Relaxed structures from a DFT study of Si on O's site in BaTiO3 (P4mm)

They can include metastable forms and reference structures, such as a clean host or a free molecule. Learned potentials proposed many of the starting structures, and made any amorphous part.

A periodic cell (Ba12O35SiTi12, charge -2), relaxed in r2SCAN:
60
Lattice="-3.972 -7.944 -4.1134 3.972 -7.944 4.1134 -7.944 3.972 4.1134" pbc="T T T"
Ti -5.907 -5.966 -2.113
O -1.979 -11.927 -2.027
O -3.947 -9.936 -2.044
O -5.96 -7.928 -2.04
O -7.948 -5.958 -2.023
O -1.98 -7.992 -1.891
O -4.029 -5.95 -1.87
O -1.979 -3.928 -1.879
Ti -1.979 -5.954 -1.834
Ba -0.095 -11.816 -0.008
Ba -3.986 -7.952 0
Ba 0.033 -7.978 0.041
Ba -7.841 -4.069 -0.003
Ba -4.007 -3.943 0.037
Ba 0.027 -3.934 0.036
Ba -0.112 -0.105 -0.009
O -1.938 -13.894 0.095
O -1.974 -9.919 0.067
O -5.955 -5.959 0.093
O -9.915 -5.903 0.08
O -6.01 -1.985 0.09
O -2.012 -1.994 0.057
O -1.973 -5.965 0.184
Ti -6.006 -9.935 1.865
O -3.92 -9.931 1.947
Ti 1.951 -9.988 2.049
Ti -2.053 -9.923 1.995
O -5.96 -7.913 1.971
Ti -5.957 -6.008 1.985
Ti -9.951 -5.901 2.023
Ti -6.022 -1.981 2.039
Ti -2.041 -2.003 2.043
O -1.979 -11.907 2.094
O 0.015 -9.926 2.11
O -1.971 -7.955 2.115
O 1.986 -7.92 2.095
O -7.928 -5.957 2.1
O -3.97 -5.96 2.118
Ti -1.959 -5.954 2.068
O -0.001 -5.958 2.11
O -5.949 -3.967 2.111
O -1.985 -3.981 2.09
O -3.962 -1.984 2.074
O -5.947 -0.001 2.098
O -7.902 -1.984 2.228
O -1.982 -1.986 3.987
Si -5.951 -9.941 4.142
Ba 0.003 -7.957 4.115
Ba -3.88 -7.85 4.123
Ba -4.012 -3.998 4.09
Ba 0.026 -3.981 4.081
Ba -4.001 0.025 4.075
O -5.957 -6.008 4.22
O -1.948 -5.954 4.172
O -5.967 -1.981 4.167
O -4.006 -1.988 6.05
Ti -1.969 -5.906 6.107
O -1.984 -4.009 6.061
Ti -5.927 -1.988 6.076
O -3.949 -5.959 6.208

A periodic cell (Ba12O35SiTi12), relaxed in r2SCAN:
60
Lattice="-3.972 -7.944 -4.1134 3.972 -7.944 4.1134 -7.944 3.972 4.1134" pbc="T T T"
Ti -5.915 -5.967 -2.163
O -3.922 -9.915 -2.062
O -1.977 -11.911 -2.047
O -7.947 -5.97 -2
O -4.065 -5.948 -1.878
Ti -1.991 -5.925 -1.919
O -1.986 -3.918 -1.913
Ba -0.216 -11.757 0.048
Ba -3.973 -7.938 -0.024
Ba -0.017 -7.946 0.022
Ba -7.879 -4.018 -0.015
Ba -4.021 -3.945 0.003
Ba 0.007 -3.933 0.013
O -1.948 -13.892 0.088
O -2.003 -9.858 0.085
O -9.897 -5.931 0.085
O -1.996 -5.937 0.123
O -6.002 -1.974 0.096
O -1.991 -1.985 0.062
O -5.977 -6.102 0.251
Ti -5.981 -10.143 1.751
O -3.943 -9.99 1.936
Ti -9.953 -5.946 1.945
Ti -2.074 -9.9 1.994
Ti -1.958 -5.934 2.004
O -9.921 -3.9 2.033
Ti -2.048 -1.963 1.968
Ti -6.016 -1.927 2.034
O -2.005 -11.921 2.133
O 0.011 -9.922 2.105
O -1.99 -7.942 2.108
O 1.976 -7.922 2.088
O -7.938 -5.983 2.139
O -3.999 -6.012 2.137
O -0.011 -5.961 2.061
Ti -5.963 -5.856 2.087
O -5.959 -4.012 2.109
O -1.991 -3.99 2.092
O -3.952 -2.003 2.067
O -5.911 -0.007 2.126
O -1.996 0 2.056
O -7.875 -1.966 2.199
O -5.96 -8.359 2.717
Si -5.97 -9.615 3.971
Ba 0.049 -3.999 4.017
O -1.963 -1.944 3.989
Ba 0.017 -7.954 4.071
Ba 3.917 -8.002 4.072
Ba -3.997 -4.016 4.058
O -5.958 -1.997 4.147
Ba -3.982 0.011 4.092
Ba -3.776 -7.801 4.174
O -5.964 -5.957 4.217
O -1.913 -5.949 4.191
O -3.998 -2.053 6.013
Ti -5.918 -2.02 6.025
Ti -5.992 -5.995 6.12
Ti -1.929 -5.959 6.089
O -1.968 -4.05 6.101
O -3.935 -5.958 6.203

A periodic cell (Ba12O35SiTi12, charge +2), relaxed in r2SCAN:
60
Lattice="-3.972 -7.944 -4.1134 3.972 -7.944 4.1134 -7.944 3.972 4.1134" pbc="T T T"
O -3.756 -5.929 -2.273
Ti -6.036 -5.957 -2.208
O -3.959 -9.915 -2.068
O -5.91 -7.897 -2.055
O -7.914 -5.93 -2.045
O -1.918 -8.086 -1.929
Ti -1.606 -6.349 -1.546
Ba -0.311 -11.634 -0.222
Ba -3.948 -4.012 -0.077
Ba -4.018 -7.97 -0.008
O -9.949 -5.939 0.022
O -5.892 -5.941 0.045
Ba -7.921 -3.987 -0.035
O -1.99 -13.868 0.061
O -5.958 -9.908 0.079
Ba 0.103 -8.061 0.119
O -1.966 -2.053 0.055
O -5.94 -1.997 0.112
O -2.096 -9.859 0.195
O -2.02 -5.916 0.244
Ti -9.98 -6.003 1.839
Ti -6.027 -9.898 1.91
Ti -5.933 -5.979 1.908
Ti -1.966 -2.039 1.921
Ti -2.062 -9.937 2.028
O -5.968 -7.911 2.05
O -7.946 -5.937 1.994
O 1.923 -3.957 2.011
Ti -5.843 -2.05 1.954
O -1.976 -11.904 2.099
O 0.03 -9.968 2.097
O -7.973 -9.896 2.084
O 2.001 -7.985 2.086
O -3.966 -5.974 2.134
Ti -1.977 -5.991 2.114
O 0.011 -5.967 2.115
O -5.887 -3.971 2.09
O -1.961 -3.932 2.133
O -3.927 -1.973 2.079
O -5.931 0.033 2.091
O -5.984 -11.86 2.153
O -4.021 -9.905 2.194
O -1.96 -7.935 2.166
O -7.791 -2.078 2.217
Ba 3.9 -7.989 4.038
Ba -3.95 0.011 4.033
Ba 0.023 -7.963 4.088
Ba -3.903 -7.912 4.08
Ba -3.967 -3.977 4.085
Ba -0.037 -3.951 4.105
Ba -7.919 -0.01 4.09
O -5.967 -5.978 4.203
O -1.977 -5.93 4.207
O -5.929 -2.005 4.219
Si -6.475 -9.362 4.907
O -5.958 -8.093 5.984
Ti -5.986 -5.963 6.039
Ti -2.034 -5.982 6.091
Ti -5.965 -1.995 6.051
O -3.965 -5.999 6.185

A periodic cell (Ba12O35SiTi12, charge +4), relaxed in r2SCAN:
60
Lattice="-3.972 -7.944 -4.1134 3.972 -7.944 4.1134 -7.944 3.972 4.1134" pbc="T T T"
O -3.687 -5.956 -2.66
Ti -6.1 -5.959 -2.227
O -3.936 -9.944 -2.013
O -5.909 -7.915 -2.039
O -7.928 -5.95 -2.033
O -1.951 -4.02 -2.007
Ti -1.751 -5.962 -1.719
Ba -3.967 -7.925 -0.068
Ba -0.202 -11.533 -0.048
Ba -7.91 -3.981 -0.031
Ba -3.992 -3.971 -0.032
Ba -0.213 -0.373 -0.028
O -5.891 -5.952 0.068
O -1.996 -5.968 0.075
O -9.932 -5.928 0.058
O -2.032 -2.086 0.125
O -5.96 -1.984 0.121
O -2.029 -9.824 0.157
Ti -5.786 -9.934 1.793
Ti -5.995 -5.966 1.912
Ti -9.966 -5.917 1.9
Ti -1.972 -9.872 2.003
O -7.905 -5.903 2.031
Ti -5.878 -2.012 1.957
Ti -2.033 -2.046 1.987
O -5.943 -11.886 2.066
O -1.936 -11.936 2.085
O -3.965 -9.926 2.1
O 0.009 -9.917 2.113
O -5.936 -7.965 2.069
O 2.029 -7.961 2.123
O -9.876 -7.908 2.108
O -1.976 -7.93 2.143
O -3.932 -5.957 2.109
O 0.026 -5.959 2.076
Ti 1.845 -5.969 2.062
O -5.92 -3.956 2.105
O -1.973 -3.992 2.126
O -9.885 -3.92 2.085
O -3.954 -1.989 2.106
O -5.928 0.021 2.1
Ti -2.081 -5.957 2.165
O -7.883 -1.981 2.172
O -7.611 -9.927 2.813
Ba -3.979 -7.952 4.122
Ba -0.013 -7.976 4.104
Ba -4.023 -3.99 4.121
Ba 0.016 -3.962 4.068
O -2.018 -1.979 4.126
Ba -3.986 0.029 4.079
Si -6.763 -9.933 4.207
O -5.961 -5.983 4.226
O -1.981 -5.962 4.157
O 1.913 -5.95 4.162
Ba -7.863 -3.978 4.152
Ba -7.87 -0.005 4.164
O -5.832 -1.978 4.339
Ti -5.991 -6.013 6.051
Ti -2.04 -5.98 6.084
O -3.943 -6.007 6.167

A periodic cell (Ba12O35SiTi12, charge -1, atomic moments summing to 0.5 μB), relaxed in r2SCAN:
60
Lattice="-3.972 -7.944 -4.1134 3.972 -7.944 4.1134 -7.944 3.972 4.1134" pbc="T T T"
Ti -5.955 -5.971 -2.132
O -1.964 -11.932 -2.02
O -3.938 -9.94 -2.041
O -5.94 -7.918 -2.031
O -7.914 -5.96 -2.022
O -1.974 -8.003 -1.868
O -3.965 -5.947 -1.915
Ti -2.029 -5.939 -1.783
O -1.978 -3.916 -1.849
Ba -0.098 -11.816 -0.008
Ba -3.988 -7.953 0.003
Ba 0.028 -7.975 0.04
Ba -7.846 -4.078 -0.005
Ba -4.011 -3.942 0.045
Ba 0.029 -3.938 0.037
Ba -0.109 -0.097 -0.01
O -1.935 -13.893 0.103
O -1.985 -9.929 0.096
O -9.911 -5.898 0.07
O -5.937 -5.95 0.091
O -6.005 -1.987 0.098
O -2.003 -1.981 0.081
O -1.946 -5.968 0.194
Ti -6.01 -9.931 1.827
Ti 1.935 -9.977 2.04
O -3.95 -9.932 2.004
Ti -2.052 -9.924 2.001
O -5.955 -7.912 1.965
Ti -5.971 -6.009 1.979
Ti -9.96 -5.897 2.018
Ti -6.036 -1.982 2.005
Ti -2.046 -2.007 2.019
O -1.969 -11.908 2.107
O 0.011 -9.921 2.117
O -1.974 -7.958 2.125
O 1.999 -7.928 2.106
O -7.918 -5.958 2.098
O -3.956 -5.955 2.121
Ti -1.981 -5.954 2.095
O 0.02 -5.961 2.126
O -5.95 -3.962 2.114
O -1.977 -3.977 2.096
O -3.957 -1.982 2.084
O -5.942 -0.006 2.1
O -7.919 -1.978 2.197
O -1.974 -1.982 4.004
Ba -0.004 -7.952 4.119
Ba -3.886 -7.837 4.131
Ba -4.022 -3.992 4.089
Ba 0.024 -3.979 4.079
Ba -4.009 0.02 4.071
Si -5.926 -9.949 4.152
O -5.957 -6.013 4.231
O -1.948 -5.961 4.166
O -5.964 -1.984 4.2
Ti -1.998 -5.904 6.122
O -1.972 -4.018 6.051
Ti -5.957 -1.984 6.079
O -3.966 -1.993 6.107
O -3.933 -5.957 6.21

A periodic cell (Ba12O35SiTi12, charge +1, atomic moments summing to 0.6 μB), relaxed in r2SCAN:
60
Lattice="-3.972 -7.944 -4.1134 3.972 -7.944 4.1134 -7.944 3.972 4.1134" pbc="T T T"
Ti -5.926 -5.984 -2.168
O -1.992 -11.95 -2.012
O -3.991 -5.984 -1.979
O -7.966 -5.906 -2.01
O -1.972 -8.026 -1.932
Ti -1.983 -5.971 -1.868
Ba -3.968 -7.961 -0.059
Ba -0.052 -11.87 -0.026
Ba 0.007 -7.994 0.018
Ba -7.724 -4.153 0.039
Ba -3.984 -3.97 -0.028
Ba -0.012 -3.969 0.014
Ba -0.217 -0.152 0.034
O -1.959 -13.914 0.088
O -1.962 -9.946 0.096
O -9.913 -5.972 0.075
O -5.893 -5.973 0.104
O -1.977 -6.006 0.113
O -2.02 -2.056 0.056
O -5.987 -2.001 0.118
Ti -6.078 -9.725 1.724
Ti -2.074 -9.955 1.958
O -3.932 -9.872 1.976
O -5.95 -7.882 1.996
Ti -5.945 -5.978 1.98
Ti -1.995 -5.986 2.031
Ti -9.966 -5.929 1.97
Ti -6.009 -2.064 1.991
Ti -2.063 -2.052 1.982
O -9.895 -0.107 2.04
O -1.97 -11.914 2.092
O 0.052 -9.963 2.089
O 1.991 -7.976 2.08
O -1.948 -7.928 2.142
O -7.896 -5.975 2.09
O -3.938 -5.972 2.121
O 0.004 -5.965 2.099
O -5.909 -3.972 2.129
O -1.992 -4.006 2.066
O -3.968 -1.996 2.087
O 0.025 -2.013 2.055
O -5.954 0.023 2.088
O -2.023 -0.001 2.083
O -7.898 -2.025 2.177
O -5.947 -11.501 2.706
Si -5.911 -10.282 3.941
O -1.953 -2.06 3.992
Ba -4.007 0.037 4.032
Ba -0.014 -7.963 4.087
Ba -3.928 -7.903 4.095
Ba -4.005 -4.004 4.1
Ba 0.019 -3.991 4.085
O -5.933 -5.997 4.208
O -5.976 -1.98 4.186
O -1.975 -5.865 4.279
Ti -5.99 -1.949 6.043
O -3.983 -1.929 6.042
Ti -6.013 -5.942 6.082
Ti -1.995 -6.09 6.165
O -3.921 -5.928 6.231

A periodic cell (Ba12O35SiTi12, charge +3, atomic moments summing to 0.8 μB), relaxed in r2SCAN:
60
Lattice="-3.972 -7.944 -4.1134 3.972 -7.944 4.1134 -7.944 3.972 4.1134" pbc="T T T"
O -3.768 -5.935 -2.277
Ti -6.058 -5.97 -2.215
O -3.954 -9.904 -2.071
O -5.914 -7.899 -2.058
O -1.922 -8.044 -1.951
Ti -1.604 -6.327 -1.532
Ba -0.321 -11.611 -0.229
Ba -3.956 -4.013 -0.061
Ba -4.023 -7.973 0
O -9.949 -5.93 0.012
Ba -7.915 -3.994 -0.042
O -1.99 -13.861 0.059
O -5.961 -9.91 0.076
Ba 0.113 -8.058 0.121
O -5.899 -5.95 0.063
O -1.963 -2.055 0.052
O -5.938 -2 0.113
O -2.08 -9.855 0.189
O -1.992 -5.952 0.214
Ti -9.988 -5.987 1.829
Ti -6.021 -9.919 1.888
Ti -5.94 -5.984 1.92
Ti -1.966 -2.043 1.915
Ti -2.068 -9.95 2.03
O -7.948 -5.925 2.003
O 1.927 -3.938 2.009
Ti -5.836 -2.055 1.951
O -3.946 -13.875 2.065
O -5.98 -11.857 2.142
O -1.966 -11.904 2.095
O 0.047 -9.976 2.092
O -7.958 -9.887 2.119
O 2.007 -7.987 2.084
O -5.97 -7.925 2.098
O -3.944 -5.974 2.12
Ti -1.977 -6.002 2.149
O 0.02 -5.969 2.109
O -5.895 -3.97 2.096
O -1.955 -3.94 2.115
O -3.93 -1.978 2.078
O -5.929 0.035 2.089
O -4.009 -9.907 2.185
O -1.946 -7.927 2.164
O -7.817 -2.068 2.198
Ba -3.951 0.01 4.038
Ba 0.024 -7.969 4.089
Ba -3.9 -7.917 4.081
Ba -3.968 -3.982 4.081
Ba -0.037 -3.954 4.097
Ba -7.912 -0.006 4.102
O -5.964 -5.985 4.211
O -1.974 -5.935 4.187
O -5.927 -2.002 4.23
Si -6.552 -9.322 4.934
O -5.955 -8.138 5.977
Ti -5.987 -5.931 6.049
Ti -2.041 -5.995 6.095
Ti -5.964 -1.98 6.06
O -3.96 -6.008 6.185
Ba -4.048 -4.023 8.144

A periodic cell (Ba12O35SiTi12, charge -2), relaxed in r2SCAN:
60
Lattice="-3.972 -7.944 -4.1134 3.972 -7.944 4.1134 -7.944 3.972 4.1134" pbc="T T T"
Ti -5.918 -5.947 -2.149
O -5.905 -7.945 -1.987
O -7.925 -5.963 -2.02
O -4.014 -5.821 -2.036
Si -1.96 -7.948 -1.942
O -1.984 -3.823 -1.941
Ba -7.903 -3.976 -0.097
Ba -3.993 -3.947 0.014
O -1.986 -13.928 0.104
O -1.999 -10.039 0.148
O -5.954 -9.943 0.123
Ba -4.066 -7.939 0.089
Ba 0.085 -7.929 0.103
O -5.951 -5.95 0.099
O -5.949 -1.986 0.091
O -1.995 -1.968 0.106
O -2.003 -5.836 0.158
Ti -9.954 -6.174 1.89
Ti -9.944 -1.78 1.897
Ti -5.962 -9.921 2.017
Ti -1.991 -9.944 1.957
Ti -6.013 -5.96 1.973
Ti -2.002 -5.942 1.974
Ti -5.997 -1.975 1.956
Ti -1.965 -2.004 1.971
O -5.941 -11.913 2.141
O -1.988 -11.912 2.114
O -3.969 -9.928 2.109
O 0.003 -9.9 2.104
O -5.947 -7.95 2.095
O -1.998 -7.938 2.087
O 1.992 -7.944 2.132
O -7.903 -6.103 2.06
O -0.005 -5.977 2.11
O -3.982 -5.948 2.117
O -6.013 -3.972 2.107
O -2.018 -3.972 2.149
O -0.049 -2.134 2.07
O -3.967 -1.993 2.099
O -7.886 -1.833 2.06
O -5.911 0.007 2.065
O 1.989 -4.123 2.179
Ba -3.936 -0.041 4.047
O -5.961 -9.783 4.107
Ba -7.961 -7.928 4.081
Ba -3.941 -7.902 4.062
Ba -0.009 -7.941 4.113
Ba -3.96 -3.97 4.082
Ba -0.029 -3.998 4.119
Ba -7.963 -0.017 4.081
O -5.958 1.835 4.095
O -5.963 -5.944 4.204
O -1.982 -5.946 4.23
O -5.954 -1.987 4.205
Ti -1.976 -5.982 6.125
Ti -5.959 -5.928 6.086
Ti -5.954 -2.017 6.086
O -3.963 -5.945 6.195
O -3.973 -2.013 6.2
Ba -4.006 -3.981 8.152

A periodic cell (Ba12O35SiTi12), relaxed in r2SCAN:
60
Lattice="-3.972 -7.944 -4.1134 3.972 -7.944 4.1134 -7.944 3.972 4.1134" pbc="T T T"
Ti -6.051 -6.014 -2.122
O -5.959 -7.954 -1.953
Si -2.399 -7.728 -1.956
O -3.601 -6.444 -2.008
O -7.887 -5.947 -2.019
O -2.08 -3.817 -1.942
Ba -7.914 -3.981 -0.059
Ba 0.015 -7.893 0.017
Ba -3.941 -4 -0.004
O -1.943 -13.944 0.134
O -1.993 -10.052 0.142
O -5.971 -9.94 0.143
O -5.954 -5.95 0.106
O -5.91 -2.014 0.08
O -2.005 -1.96 0.123
Ba -4.118 -8.004 0.25
O -1.932 -5.862 0.192
Ti -9.655 -1.641 1.784
Ti -5.867 -1.995 1.935
Ti -5.998 -9.99 2.012
Ti -1.977 -9.951 1.967
Ti -9.944 -6.052 2.002
Ti -5.959 -5.936 1.984
Ti -1.95 -5.918 1.994
Ti -1.942 -1.983 1.977
O -1.83 -12.025 2.132
O -5.96 -11.883 2.142
O -3.938 -9.978 2.114
O -7.947 -9.938 2.108
O -0.004 -9.881 2.078
O -1.995 -7.959 2.088
O -6.028 -7.872 2.109
O 1.97 -7.94 2.076
O 0.012 -5.974 2.135
O -8.036 -5.867 2.091
O -4.013 -5.93 2.111
O 1.946 -4.051 2.105
O -5.987 -3.951 2.106
O -0.062 -2.071 2.102
O -3.974 -2.005 2.114
O -7.843 -1.852 2.052
O -5.9 -0.006 2.052
O -1.999 -3.971 2.15
Ba -3.875 -7.857 4.013
O -5.864 -9.744 4.075
Ba -7.979 -7.942 4.064
Ba -0.013 -7.94 4.085
Ba -3.959 -3.973 4.082
Ba -0.025 -4.003 4.129
Ba -7.931 0.025 4.124
Ba -3.977 -0.019 4.108
O -5.954 1.885 4.059
O -5.992 -5.937 4.181
O -1.965 -5.937 4.242
O -5.957 -1.981 4.209
Ti -6.022 -5.896 6.031
Ti -5.977 -1.983 6.062
O -3.975 -5.98 6.167
Ti -2.047 -6.023 6.175
Ba -4.066 -4.021 8.053

A periodic cell (Ba12O35SiTi12, charge +2), relaxed in r2SCAN:
60
Lattice="-3.972 -7.944 -4.1134 3.972 -7.944 4.1134 -7.944 3.972 4.1134" pbc="T T T"
Ti -5.982 -5.936 -2.168
O -7.913 -5.962 -2.061
Ti -2.015 -5.888 -2.087
O -5.942 -7.965 -2.006
O -3.919 -6.039 -1.963
O -1.997 -3.981 -1.996
O -1.913 -12.042 -1.822
Si -1.587 -8.625 -1.398
Ba -7.912 -3.969 -0.099
Ba -3.981 -11.888 0.021
Ba 0.009 -11.84 0.022
O -1.915 -9.519 0.041
Ba -4.002 -3.977 -0.026
O -5.959 -1.993 0.04
O -1.94 -13.932 0.123
O -5.971 -9.916 0.139
Ba -4.124 -7.884 0.081
O -2.022 -2.006 0.056
O -1.99 -5.957 0.155
O -6.022 -5.913 0.161
Ti -10.238 -6.412 1.57
Ti -5.988 -1.982 1.914
Ti -2.06 -1.99 1.903
O -1.965 -11.893 2.029
Ti -5.935 -9.957 1.973
Ti -5.877 -5.9 2.024
Ti -1.914 -5.898 2.012
O -0.097 -2.139 1.993
O -5.957 -0.005 2.032
O -5.946 -11.899 2.087
O -3.966 -9.888 2.082
O -0.017 -9.893 2.107
Ti -1.945 -9.796 2.058
O -6.055 -7.881 2.139
O -4.041 -5.956 2.118
O -8.283 -5.665 2.129
O -2.048 -3.975 2.105
O -5.964 -3.94 2.138
O -7.897 -1.987 2.11
O -3.983 -1.974 2.077
O -7.899 -9.952 2.178
O 2.046 -7.957 2.189
O -1.997 -7.919 2.201
O -0.016 -5.921 2.157
Ba -8.037 -0.108 3.973
Ba -3.912 -0.016 4.034
O -6.003 1.925 3.953
Ba -4.005 -7.932 4.085
Ba 0.008 -7.916 4.125
Ba -3.937 -3.95 4.088
Ba -7.938 3.963 4.113
O -5.992 -5.918 4.239
O -2.004 -5.925 4.18
O -5.934 -10.019 4.312
O -5.867 -1.904 4.316
Ba -7.63 -3.783 4.393
Ti -2.001 -5.985 6.037
Ti -5.918 -5.936 6.12
O -3.992 -5.979 6.169
Ti -5.809 -1.987 6.183

A periodic cell (Ba12O35SiTi12, charge +4), relaxed in r2SCAN:
60
Lattice="-3.972 -7.944 -4.1134 3.972 -7.944 4.1134 -7.944 3.972 4.1134" pbc="T T T"
Ti -6.095 -6.023 -2.148
O -3.8 -9.353 -1.983
Si -2.979 -7.955 -1.983
O -3.77 -6.547 -1.982
O -7.932 -5.933 -2.017
O -2.02 -3.939 -2.018
Ba -7.913 -3.976 -0.05
Ba -3.976 -11.917 0.009
Ba -3.966 -3.966 -0.012
O -1.954 -13.941 0.146
O -5.919 -9.934 0.137
O -1.973 -9.939 0.068
O -1.961 -5.941 0.061
O -5.928 -1.987 0.119
O -1.942 -1.947 0.128
O -5.932 -5.95 0.155
O -9.908 -5.926 0.214
Ba -4.132 -7.945 0.476
Ti -1.976 -9.984 1.944
Ti -1.926 -5.922 1.937
Ti -5.911 -1.952 1.941
Ti -2.078 -1.926 1.947
Ti -5.998 -9.968 1.977
Ti -9.716 -6.2 2.019
Ti -5.913 -5.871 2.008
Ti -9.716 -1.746 1.999
O -1.864 -11.968 2.107
O -5.96 -11.925 2.107
O -3.912 -9.997 2.136
O -7.954 -9.915 2.061
O 0.035 -9.933 2.079
O -1.96 -7.925 2.084
O -7.92 -5.953 2.142
O 0.025 -5.952 2.075
O -3.939 -5.887 2.127
O -5.962 -3.954 2.12
O 1.945 -4.011 2.121
O -1.85 -3.906 2.091
O -7.911 -1.974 2.119
O -3.946 -2.009 2.083
O -5.923 0.008 2.101
O -2.071 -0.005 2.148
O -5.964 -7.97 2.193
Ba -0.021 -7.939 4.039
Ba -3.933 -3.958 4.042
Ba -7.922 -8.015 4.111
Ba -3.917 -7.92 4.056
Ba -7.946 -3.964 4.106
Ba -3.939 -0.015 4.087
Ba -7.911 0.073 4.096
O -5.96 -5.954 4.182
O -1.953 -5.942 4.2
O -5.954 -1.961 4.188
O -5.937 -9.984 4.305
Ti -2.026 -5.966 6.018
Ti -6.014 -5.911 5.989
Ti -5.993 -2.026 5.993
O -5.987 -3.97 6.122
O -3.962 -5.993 6.152
Ba -4.097 -3.983 7.83

A periodic cell (Ba12O35SiTi12, charge -1, atomic moments summing to 0.6 μB), relaxed in r2SCAN:
60
Lattice="-3.972 -7.944 -4.1134 3.972 -7.944 4.1134 -7.944 3.972 4.1134" pbc="T T T"
Ti -5.929 -5.952 -2.156
O -5.906 -7.942 -1.984
O -7.924 -5.968 -2.027
O -3.969 -5.87 -2.044
Si -1.962 -7.941 -1.926
O -1.985 -3.821 -1.941
Ba -7.907 -3.972 -0.113
Ba -3.989 -3.946 0.008
O -1.978 -13.928 0.106
O -5.947 -9.931 0.118
Ba -4.062 -7.933 0.104
Ba 0.08 -7.928 0.118
O -5.952 -5.94 0.101
O -5.958 -1.991 0.097
O -1.987 -1.957 0.114
O -2.003 -10.036 0.167
O -2.005 -5.831 0.179
Ti -9.965 -6.201 1.859
Ti -9.953 -1.735 1.861
Ti -5.967 -9.923 2.002
Ti -1.989 -9.933 1.966
Ti -6.012 -5.943 1.965
Ti -2.001 -5.931 1.982
Ti -5.999 -1.984 1.952
Ti -1.976 -1.991 1.967
O -5.944 -11.902 2.138
O -1.972 -11.931 2.122
O -7.944 -9.948 2.08
O -3.971 -9.921 2.113
O 0.006 -9.898 2.112
O -5.963 -7.923 2.081
O -1.995 -7.934 2.093
O 1.994 -7.941 2.126
O -7.942 -6.036 2.05
O 0.007 -5.972 2.114
O -3.986 -5.931 2.119
O -6.006 -3.96 2.109
O -0.001 -2.077 2.06
O -3.968 -1.985 2.093
O -7.936 -1.885 2.05
O -5.941 -0.003 2.059
O 1.995 -4.115 2.17
O -1.988 -3.947 2.153
Ba -3.938 -0.04 4.044
O -5.964 -9.76 4.101
Ba -7.971 -7.909 4.07
Ba -3.942 -7.89 4.051
Ba -0.014 -7.939 4.11
Ba -3.957 -3.962 4.079
Ba -0.023 -3.989 4.122
Ba -7.972 -0.023 4.072
O -5.958 1.83 4.084
O -5.972 -5.935 4.204
O -1.982 -5.938 4.229
O -5.962 -1.986 4.202
Ti -1.982 -5.987 6.113
Ti -5.957 -5.909 6.077
Ti -5.959 -2.022 6.078
O -3.97 -5.938 6.192
Ba -4.003 -3.973 8.139

A periodic cell (Ba12O35SiTi12, charge +1, atomic moments summing to 0.6 μB), relaxed in r2SCAN:
60
Lattice="-3.972 -7.944 -4.1134 3.972 -7.944 4.1134 -7.944 3.972 4.1134" pbc="T T T"
Ti -6.072 -6.008 -2.116
O -5.955 -7.957 -1.954
O -3.593 -6.445 -1.994
O -7.904 -5.943 -2.005
Si -2.405 -7.695 -1.892
Ba -7.899 -3.98 -0.055
Ba -0.037 -11.914 -0.038
Ba -3.947 -4.002 -0.015
O -1.996 -10.006 0.128
O -9.938 -6.013 0.068
O -5.96 -5.953 0.11
O -5.905 -1.995 0.082
O -2.002 -1.958 0.115
O -1.944 -13.943 0.152
O -5.975 -9.957 0.152
O -1.924 -5.889 0.151
Ba -4.155 -8.02 0.262
Ti -9.639 -1.624 1.772
Ti -9.935 -6.125 1.945
Ti -5.864 -2.002 1.923
Ti -6.006 -10.008 2.015
Ti -1.986 -9.937 1.955
Ti -5.959 -5.946 1.987
Ti -1.945 -5.922 1.952
Ti -1.942 -1.982 1.961
O -7.835 -1.839 2.043
O -1.848 -12.009 2.129
O -3.937 -9.978 2.119
O -7.948 -9.941 2.116
O 0.003 -9.877 2.071
O -1.994 -7.954 2.086
O -6.026 -7.877 2.122
O 1.976 -7.93 2.08
O 0.014 -5.973 2.129
O -8.038 -5.884 2.103
O -4.009 -5.935 2.097
O -1.997 -3.987 2.127
O 1.959 -4.043 2.138
O -5.987 -3.938 2.102
O -0.055 -2.08 2.096
O -3.97 -2 2.11
O -5.9 0.03 2.089
O -5.962 -11.902 2.157
O 1.901 -11.757 2.166
Ba -3.881 -7.858 3.998
O -5.87 -9.786 4.085
Ba -0.008 -7.943 4.082
Ba -3.963 -3.971 4.064
Ba -0.021 -3.993 4.123
Ba -7.919 -3.934 4.117
Ba -7.939 0.022 4.107
Ba -3.963 -0.033 4.097
O -5.981 -5.93 4.182
O -5.957 -1.974 4.226
O -1.967 -5.936 4.251
Ti -6.027 -5.897 6.031
Ti -2.054 -6.012 6.104
Ti -5.975 -2.009 6.06
O -3.966 -5.97 6.177
Ba -4.075 -4.016 8.061
